Relaxed structures: Ta2Pt

In Ta2Pt, every Pt atom was replaced by Ni, Cu or Pd. Each began in the structure of Ta2Pt, and the atoms and the lattice relaxed within its symmetry.

Ta2Pt (I4/mmm), relaxed in AM05 (VASP):
{"group": "I4/mmm", "cell": {"a": 2.804, "c": 12.602}, "sites": [["Pt", "2a", 0, 0, 0], ["Ta", "4e", 0, 0, 0.3388]]}

Ta2Pt (I4/mmm), relaxed in N12 (VASP):
{"group": "I4/mmm", "cell": {"a": 2.814, "c": 12.616}, "sites": [["Pt", "2a", 0, 0, 0], ["Ta", "4e", 0, 0, 0.3386]]}

Ta2Pt (I4/mmm), relaxed in HSE06 (our DFT code):
{"group": "I4/mmm", "cell": {"a": 2.826, "c": 12.647}, "sites": [["Pt", "2a", 0, 0, 0], ["Ta", "4e", 0, 0, 0.3384]]}

Ta2Pt (I4/mmm), relaxed in HSE12s (our DFT code):
{"group": "I4/mmm", "cell": {"a": 2.824, "c": 12.641}, "sites": [["Pt", "2a", 0, 0, 0], ["Ta", "4e", 0, 0, 0.3385]]}

Ta2Ni (I4/mmm), unstable to distortion according to a learned potential, relaxed in AM05 (VASP):
{"group": "I4/mmm", "cell": {"a": 2.765, "c": 11.865}, "sites": [["Ni", "2a", 0, 0, 0], ["Ta", "4e", 0, 0, 0.3466]]}

Ta2Ni (I4/mmm), unstable to distortion according to a learned potential, relaxed in N12 (VASP):
{"group": "I4/mmm", "cell": {"a": 2.768, "c": 11.918}, "sites": [["Ni", "2a", 0, 0, 0], ["Ta", "4e", 0, 0, 0.3465]]}

Ta2Ni (I4/mmm), unstable to distortion according to a learned potential, relaxed in HSE06 (our DFT code):
{"group": "I4/mmm", "cell": {"a": 2.796, "c": 11.848}, "sites": [["Ni", "2a", 0, 0, 0], ["Ta", "4e", 0, 0, 0.3463]]}

Ta2Ni (I4/mmm), unstable to distortion according to a learned potential, relaxed in HSE12s (our DFT code):
{"group": "I4/mmm", "cell": {"a": 2.809, "c": 11.718}, "sites": [["Ni", "2a", 0, 0, 0], ["Ta", "4e", 0, 0, 0.3465]]}

Ta2Cu (I4/mmm), unstable to distortion according to a learned potential, relaxed in PBEsol (our DFT code):
{"group": "I4/mmm", "cell": {"a": 2.749, "c": 12.436}, "sites": [["Cu", "2a", 0, 0, 0], ["Ta", "4e", 0, 0, 0.3425]]}

Ta2Cu (I4/mmm), unstable to distortion according to a learned potential, relaxed in AM05 (VASP):
{"group": "I4/mmm", "cell": {"a": 2.746, "c": 12.443}, "sites": [["Cu", "2a", 0, 0, 0], ["Ta", "4e", 0, 0, 0.3422]]}

Ta2Cu (I4/mmm), unstable to distortion according to a learned potential, relaxed in N12 (VASP):
{"group": "I4/mmm", "cell": {"a": 2.736, "c": 12.655}, "sites": [["Cu", "2a", 0, 0, 0], ["Ta", "4e", 0, 0, 0.3416]]}

Ta2Cu (I4/mmm), unstable to distortion according to a learned potential, relaxed in HSE06 (our DFT code):
{"group": "I4/mmm", "cell": {"a": 2.77, "c": 12.597}, "sites": [["Cu", "2a", 0, 0, 0], ["Ta", "4e", 0, 0, 0.3411]]}

Ta2Cu (I4/mmm), unstable to distortion according to a learned potential, relaxed in HSE12s (our DFT code):
{"group": "I4/mmm", "cell": {"a": 2.77, "c": 12.638}, "sites": [["Cu", "2a", 0, 0, 0], ["Ta", "4e", 0, 0, 0.3406]]}

Ta2Pd (I4/mmm), unstable to distortion according to a learned potential, relaxed in AM05 (VASP):
{"group": "I4/mmm", "cell": {"a": 2.793, "c": 12.612}, "sites": [["Pd", "2a", 0, 0, 0], ["Ta", "4e", 0, 0, 0.3383]]}

Ta2Pd (I4/mmm), unstable to distortion according to a learned potential, relaxed in N12 (VASP):
{"group": "I4/mmm", "cell": {"a": 2.801, "c": 12.669}, "sites": [["Pd", "2a", 0, 0, 0], ["Ta", "4e", 0, 0, 0.3377]]}

Ta2Pd (I4/mmm), unstable to distortion according to a learned potential, relaxed in HSE12s (our DFT code):
{"group": "I4/mmm", "cell": {"a": 2.823, "c": 12.607}, "sites": [["Pd", "2a", 0, 0, 0], ["Ta", "4e", 0, 0, 0.3373]]}

Ta2Cu (I4/mmm), held on the lattice of Ta2Pt, relaxed in r2SCAN (our DFT code):
{"group": "I4/mmm", "cell": {"a": 2.826, "c": 12.686}, "sites": [["Cu", "2a", 0, 0, 0], ["Ta", "4e", 0, 0, 0.342]]}

Ta2Cu (I4/mmm), held on the lattice of Ta2Pt, relaxed in PBEsol (our DFT code):
{"group": "I4/mmm", "cell": {"a": 2.808, "c": 12.627}, "sites": [["Cu", "2a", 0, 0, 0], ["Ta", "4e", 0, 0, 0.3417]]}

Ta2Cu (I4/mmm), held on the lattice of Ta2Pt, relaxed in AM05 (VASP):
{"group": "I4/mmm", "cell": {"a": 2.804, "c": 12.602}, "sites": [["Cu", "2a", 0, 0, 0], ["Ta", "4e", 0, 0, 0.3414]]}

Ta2Cu (I4/mmm), held on the lattice of Ta2Pt, relaxed in N12 (VASP):
{"group": "I4/mmm", "cell": {"a": 2.814, "c": 12.616}, "sites": [["Cu", "2a", 0, 0, 0], ["Ta", "4e", 0, 0, 0.3409]]}

Ta2Cu (I4/mmm), held on the lattice of Ta2Pt, relaxed in HSE06 (our DFT code):
{"group": "I4/mmm", "cell": {"a": 2.827, "c": 12.645}, "sites": [["Cu", "2a", 0, 0, 0], ["Ta", "4e", 0, 0, 0.3408]]}

Ta2Cu (I4/mmm), held on the lattice of Ta2Pt, relaxed in HSE12s (our DFT code):
{"group": "I4/mmm", "cell": {"a": 2.824, "c": 12.64}, "sites": [["Cu", "2a", 0, 0, 0], ["Ta", "4e", 0, 0, 0.3405]]}
